Relaxed structures: Ti4N3

In Ti4N3, every Ti atom was replaced by Zr, Nb or Mo. Each began in the structure of Ti4N3, and the atoms and the lattice relaxed within its symmetry.

Ti4N3 (Cmmm), relaxed in optB88-vdW (Quantum ESPRESSO):
{"group": "Cmmm", "cell": {"a": 5.969, "b": 8.441, "c": 3.006}, "sites": [["N", "2c", 0, 0.5, 0.5], ["N", "4e", 0.25, 0.25, 0], ["Ti", "4g", 0.2403, 0.5, 0], ["Ti", "4j", 0, 0.2556, 0.5]]}

Ti4N3 (Cmmm), relaxed in rMS-RPBEl (VASP):
{"group": "Cmmm", "cell": {"a": 5.977, "b": 8.456, "c": 3.011}, "sites": [["N", "2c", 0, 0.5, 0.5], ["N", "4e", 0.25, 0.25, 0], ["Ti", "4g", 0.2407, 0.5, 0], ["Ti", "4j", 0, 0.255, 0.5]]}

Ti4N3 (Cmmm), relaxed in r2SCAN+D3(BJ) (our DFT code):
{"group": "Cmmm", "cell": {"a": 5.924, "b": 8.372, "c": 2.984}, "sites": [["N", "2c", 0, 0.5, 0.5], ["N", "4e", 0.25, 0.25, 0], ["Ti", "4g", 0.2406, 0.5, 0], ["Ti", "4j", 0, 0.2549, 0.5]]}

Ti4N3 (Cmmm), relaxed in vdW-DF2 (SIESTA):
{"group": "Cmmm", "cell": {"a": 6.097, "b": 8.611, "c": 3.068}, "sites": [["N", "2c", 0, 0.5, 0.5], ["N", "4e", 0.25, 0.25, 0], ["Ti", "4g", 0.2419, 0.5, 0], ["Ti", "4j", 0, 0.2545, 0.5]]}

Zr4N3 (Cmmm), relaxed in optB88-vdW (Quantum ESPRESSO):
{"group": "Cmmm", "cell": {"a": 6.478, "b": 9.188, "c": 3.268}, "sites": [["N", "2c", 0, 0.5, 0.5], ["N", "4e", 0.25, 0.25, 0], ["Zr", "4g", 0.241, 0.5, 0], ["Zr", "4j", 0, 0.2547, 0.5]]}

Zr4N3 (Cmmm), relaxed in rMS-RPBEl (VASP):
{"group": "Cmmm", "cell": {"a": 6.479, "b": 9.178, "c": 3.271}, "sites": [["N", "2c", 0, 0.5, 0.5], ["N", "4e", 0.25, 0.25, 0], ["Zr", "4g", 0.2395, 0.5, 0], ["Zr", "4j", 0, 0.2551, 0.5]]}

Zr4N3 (Cmmm), relaxed in r2SCAN+D3(BJ) (our DFT code):
{"group": "Cmmm", "cell": {"a": 6.45, "b": 9.133, "c": 3.252}, "sites": [["N", "2c", 0, 0.5, 0.5], ["N", "4e", 0.25, 0.25, 0], ["Zr", "4g", 0.2407, 0.5, 0], ["Zr", "4j", 0, 0.2543, 0.5]]}

Zr4N3 (Cmmm), relaxed in HSE06 (our DFT code):
{"group": "Cmmm", "cell": {"a": 6.443, "b": 9.112, "c": 3.254}, "sites": [["N", "2c", 0, 0.5, 0.5], ["N", "4e", 0.25, 0.25, 0], ["Zr", "4g", 0.2385, 0.5, 0], ["Zr", "4j", 0, 0.2554, 0.5]]}

Zr4N3 (Cmmm), relaxed in vdW-DF2 (SIESTA):
{"group": "Cmmm", "cell": {"a": 6.623, "b": 9.4, "c": 3.333}, "sites": [["N", "2c", 0, 0.5, 0.5], ["N", "4e", 0.25, 0.25, 0], ["Zr", "4g", 0.2438, 0.5, 0], ["Zr", "4j", 0, 0.2538, 0.5]]}

Nb4N3 (Cmmm), relaxed in r2SCAN+D3(BJ) (our DFT code):
{"group": "Cmmm", "cell": {"a": 6.236, "b": 8.68, "c": 3.041}, "sites": [["N", "2c", 0, 0.5, 0.5], ["N", "4e", 0.25, 0.25, 0], ["Nb", "4g", 0.2398, 0, 0], ["Nb", "4j", 0, 0.2405, 0.5]]}

Nb4N3 (Cmmm), relaxed in HSE06 (our DFT code):
{"group": "Cmmm", "cell": {"a": 6.218, "b": 8.632, "c": 3.044}, "sites": [["N", "2c", 0, 0.5, 0.5], ["N", "4e", 0.25, 0.25, 0], ["Nb", "4g", 0.2419, 0, 0], ["Nb", "4j", 0, 0.2419, 0.5]]}

Mo4N3 (Cmmm), unstable to distortion according to a learned potential, relaxed in PBEsol (our DFT code):
{"group": "Cmmm", "cell": {"a": 6.037, "b": 8.433, "c": 2.937}, "sites": [["Mo", "4g", 0.2234, 0, 0], ["Mo", "4j", 0, 0.2274, 0.5], ["N", "2c", 0, 0.5, 0.5], ["N", "4e", 0.25, 0.25, 0]]}

Mo4N3 (Cmmm), unstable to distortion according to a learned potential, relaxed in r2SCAN+D3(BJ) (our DFT code):
{"group": "Cmmm", "cell": {"a": 6.054, "b": 8.459, "c": 2.948}, "sites": [["Mo", "4g", 0.2211, 0, 0], ["Mo", "4j", 0, 0.2258, 0.5], ["N", "2c", 0, 0.5, 0.5], ["N", "4e", 0.25, 0.25, 0]]}

Mo4N3 (Cmmm), unstable to distortion according to a learned potential, relaxed in HSE06 (our DFT code):
{"group": "Cmmm", "cell": {"a": 5.986, "b": 8.415, "c": 2.962}, "sites": [["Mo", "4g", 0.2179, 0, 0], ["Mo", "4j", 0, 0.2275, 0.5], ["N", "2c", 0, 0.5, 0.5], ["N", "4e", 0.25, 0.25, 0]]}

Zr4N3 (Cmmm), held on the lattice of Ti4N3, relaxed in r2SCAN+D3(BJ) (our DFT code):
{"group": "Cmmm", "cell": {"a": 5.924, "b": 8.372, "c": 2.984}, "sites": [["N", "2c", 0, 0.5, 0.5], ["N", "4e", 0.25, 0.25, 0], ["Zr", "4g", 0.2487, 0, 0], ["Zr", "4j", 0, 0.2483, 0.5]]}

Zr4N3 (Cmmm), held on the lattice of Ti4N3, relaxed in HSE06 (our DFT code):
{"group": "Cmmm", "cell": {"a": 5.922, "b": 8.341, "c": 2.99}, "sites": [["N", "2c", 0, 0.5, 0.5], ["N", "4e", 0.25, 0.25, 0], ["Zr", "4g", 0.2482, 0.5, 0], ["Zr", "4j", 0, 0.2485, 0.5]]}
